Crystal record: Rh5SiGe2 (Pmc21)

Rh5SiGe2 was derived from Rh5Si3 (Pbam) by replacing 66.7% of the Si by Ge in an ordered pattern.

Our DFT code relaxed the cell in r2SCAN, with our DFT code's soft PAW datasets, plane waves to 500 eV, Gaussian smearing of 0.1 eV. A copy was also relaxed with the hybrid HSE06 (our DFT code), PBEsol (our DFT code) and the machine-learned potential MACE-MPA-0.

Computing times, on virtual CPUs of a shared AMD EPYC server
Method | k-points | One run
r2SCAN (our DFT code) | 6×3×8 | 3.1 min on 1 CPU
r2SCAN (VASP) | 6×3×8 | not given
PBEsol (our DFT code) | 6×3×8 | 2.2 min on 1 CPU
rMS-RPBEl (VASP) | 6×3×8 | not given
SCAN (VASP) | 6×3×8 | not given
HSE06 (our DFT code) | 6×3×8 | 2.5 min on 8 CPUs
MACE-MPA-0 | n/a | under 1 s on 1 CPU
One run is the wall time to compute the 16-atom cell from scratch, at fixed geometry with those k-points, plus any analysis of its bands, orbitals and charges, which differs between methods.

HSE06 tends to make a metal's bands too wide and its moments too large, so a GGA is often nearer to measurement. The density of states is a broadened average over interpolated bands, and can be 20% or more from the value at the Fermi level itself.

data_Rh5SiGe2
_symmetry_space_group_name_H-M 'Pmc21'
_symmetry_Int_Tables_number 26
_cell_length_a 3.902
_cell_length_b 5.45
_cell_length_c 10.466
_cell_angle_alpha 90
_cell_angle_beta 90
_cell_angle_gamma 90
loop_
_atom_site_label
_atom_site_fract_x
_atom_site_fract_y
_atom_site_fract_z
Ge1 0 0.25 0.9998
Ge2 0.5 0.1592 0.3453
Si1 0.5 0.6637 0.1598
Rh1 0 0.7443 0.003
Rh2 0 0.0909 0.7839
Rh3 0 0.4169 0.2122
Rh4 0.5 0.0788 0.1084
Rh5 0.5 0.5893 0.3877

Property | Method and value
Formation energy (eV/atom) | r2SCAN gives −0.562, HSE06 gives −0.765, PBEsol gives −0.594, MACE-MPA-0 gives −0.572
Volume per atom (Å³) | r2SCAN gives 13.91, HSE06 gives 13.69, PBEsol gives 13.63, MACE-MPA-0 gives 14.10
Bulk modulus (GPa) | MACE-MPA-0 gives 198
Density of states within 0.4 eV of E_F (states/eV per atom) | r2SCAN gives 0.49, HSE06 gives 0.37, PBEsol gives 0.51

It has no band gap in r2SCAN, and the states at the Fermi level are mainly Rh d. It has none in HSE06 either.

At 0 K, PBEsol finds no imaginary vibration at the zone centre. Its r2SCAN energy of mixing from Rh5Si3 and Rh5Ge3 in the Pbam structure is +12 meV/atom.